Relaxed structures: MgHfAs2

Films of MgHfAs2 with (10-10) faces were cut to different thicknesses. Each has the bulk's composition, and bare surfaces. Indices refer to the conventional cell of the ordered crystal (R-3m). On the cubic axes of the simpler crystal in which Mg and Hf aren't told apart, (10-10) is of the type {211}. The in-plane lattice was held at the bulk's, and all atoms relaxed.

MgHfAs2 (R-3m), relaxed in PBEsol:
{"group": "R-3m", "cell": {"a": 3.805, "c": 19.193}, "sites": [["As", "6c", 0, 0, 0.2483], ["Hf", "3b", 0, 0, 0.5], ["Mg", "3a", 0, 0, 0]]}

The (10-10) surface of MgHfAs2 (R-3m), 4.4 Å film, relaxed in PBEsol:
16
Lattice="19.1924 0 0 0 3.8052 0 0 0 16.2955" pbc="T T F"
As 17.357 1.903 5.91
As 2.526 0 6.428
Mg 0.455 1.903 7.134
Mg 12.255 1.903 7.113
Hf 4.153 1.903 7.173
As 6.692 1.903 7.229
Hf 16.724 0 7.538
As 10.849 0 8.11
As 14.741 1.903 8.185
Hf 8.866 1.903 8.758
Hf 2.245 0 9.122
As 18.898 0 9.066
Mg 5.943 0 9.161
Mg 13.335 0 9.183
As 3.872 1.903 9.867
As 8.233 0 10.385

The (10-10) surface of MgHfAs2 (R-3m), 5.5 Å film, relaxed in PBEsol:
20
Lattice="19.1924 0 0 0 3.8052 0 0 0 17.3941" pbc="T T F"
Mg 11.734 1.903 6.057
As 17.932 1.903 6.525
As 10.187 0 6.817
As 14.246 1.903 6.897
Hf 16.311 0 7.209
As 7.167 1.903 7.349
As 2.929 0 7.562
Hf 4.648 1.903 7.855
Mg 12.474 0 8.256
Mg 0 1.903 8.697
Hf 9.596 1.903 8.697
Mg 6.718 0 9.139
Hf 14.545 1.903 9.539
As 16.263 0 9.832
As 12.025 1.903 10.045
Hf 2.881 0 10.185
As 4.946 1.903 10.497
As 9.005 0 10.577
As 1.26 1.903 10.869
Mg 7.459 1.903 11.337

The (10-10) surface of MgHfAs2 (R-3m), 6.6 Å film, relaxed in PBEsol:
24
Lattice="19.1924 0 0 0 3.8052 0 0 0 18.4926" pbc="T T F"
As 2.238 0 4.533
Mg 0.403 1.903 5.458
Hf 3.316 1.903 5.866
As 17.219 1.903 6.225
As 5.475 1.903 7.563
As 9.352 1.903 7.585
Hf 16.228 0 7.711
As 1.754 1.903 7.875
Mg 7.41 0 8.007
Hf 3.724 0 8.404
As 14.43 1.903 8.498
Mg 11.89 1.903 8.865
Mg 0.905 0 9.627
As 17.557 0 9.995
Hf 9.071 1.903 10.088
Mg 5.385 1.903 10.485
As 11.041 0 10.618
Hf 15.76 1.903 10.781
As 3.443 0 10.908
As 7.319 0 10.929
As 14.768 0 12.268
Hf 9.479 0 12.626
Mg 12.392 0 13.034
As 10.557 1.903 13.96
